Computed properties of Ca2RuGa3 (P63/mmc)

The starting structure is a calculated one from the Open Quantum Materials Database.

We optimised the atoms and lattice with plane-wave r2SCAN in our DFT code, keeping the symmetry. We then ran the hybrid HSE06 (our DFT code) on the result. For comparison we relaxed it with PBEsol (our DFT code) and the machine-learned potential PET-OMAD-S.

Computing times, on virtual CPUs of a shared AMD EPYC server
Method | k-points | One run
r2SCAN (our DFT code) | 7×7×4 | 56 s on 1 CPU
r2SCAN (VASP) | 7×7×4 | not given
PBEsol (our DFT code) | 7×7×4 | 34 s on 1 CPU
MS-B86bl (VASP) | 7×7×4 | not given
r2SCAN (our DFT code, second run) | 7×7×4 | 40 s on 1 CPU
HSE06 (our DFT code) | 7×7×4 | 48 s on 8 CPUs
PET-OMAD-S | n/a | under 1 s on 1 CPU
One run is the wall time to compute the 12-atom cell from scratch, at fixed geometry with those k-points, plus any analysis of its bands, orbitals and charges, which differs between methods.

HSE06 tends to make a metal's bands too wide and its moments too large, so a GGA is often nearer to measurement. The density of states is a broadened average over interpolated bands, and can be 20% or more from the value at the Fermi level itself.

Property | r2SCAN | HSE06 | PBEsol | PET-OMAD-S
Formation energy (eV/atom) | −0.518 | n/a | −0.486 | −0.485
Volume per atom (Å³) | 19.15 | n/a | 18.69 | 18.69
Bulk modulus (GPa) | n/a | n/a | 76 | 69
Density of states within 0.4 eV of E_F (states/eV per atom) | 0.52 | 0.44 | 0.55 | n/a
Shear modulus (GPa) | n/a | n/a | 48 | 40
Debye temperature from elasticity (K) | n/a | n/a | 359 | 327
Highest phonon at Γ (cm⁻¹) | n/a | n/a | 241 | 229

It has no band gap in r2SCAN, and the states at the Fermi level are mainly Ga p and Ru d. It has none in HSE06 either.

At 0 K, PBEsol finds no imaginary vibration at the zone centre.

{"space_group": "P63/mmc (No. 194)", "abc_angstrom": [5.533, 5.533, 8.667], "angles": [90, 90, 120], "sites": [["Ca", "4f", 0.3333, 0.6667, 0.0503], ["Ga", "6h", 0.3186, 0.1593, 0.25], ["Ru", "2a", 0, 0, 0]]}